Relaxed structures: Pb2TiSnO6

In Pb2TiSnO6, every Pb atom was replaced by Sr or Ba. Each began in the structure of Pb2TiSnO6, and the atoms and the lattice relaxed within its symmetry.

Ba2TiSnO6 (P4/mmm), unstable to distortion according to a learned potential, relaxed in PBEsol (VASP):
{"group": "P4/mmm", "cell": {"a": 4.068, "c": 8.098}, "sites": [["Ba", "2g", 0, 0, 0.2423], ["O", "2e", 0, 0.5, 0.5], ["O", "2f", 0, 0.5, 0], ["O", "2h", 0.5, 0.5, 0.2404], ["Sn", "1d", 0.5, 0.5, 0.5], ["Ti", "1c", 0.5, 0.5, 0]]}

Ba2TiSnO6 (P4/mmm), held on the lattice of Pb2TiSnO6, relaxed in PBEsol (VASP):
{"group": "P4/mmm", "cell": {"a": 4.01, "c": 7.967}, "sites": [["Ba", "2g", 0, 0, 0.2429], ["O", "2e", 0, 0.5, 0.5], ["O", "2f", 0, 0.5, 0], ["O", "2h", 0.5, 0.5, 0.2409], ["Sn", "1d", 0.5, 0.5, 0.5], ["Ti", "1c", 0.5, 0.5, 0]]}
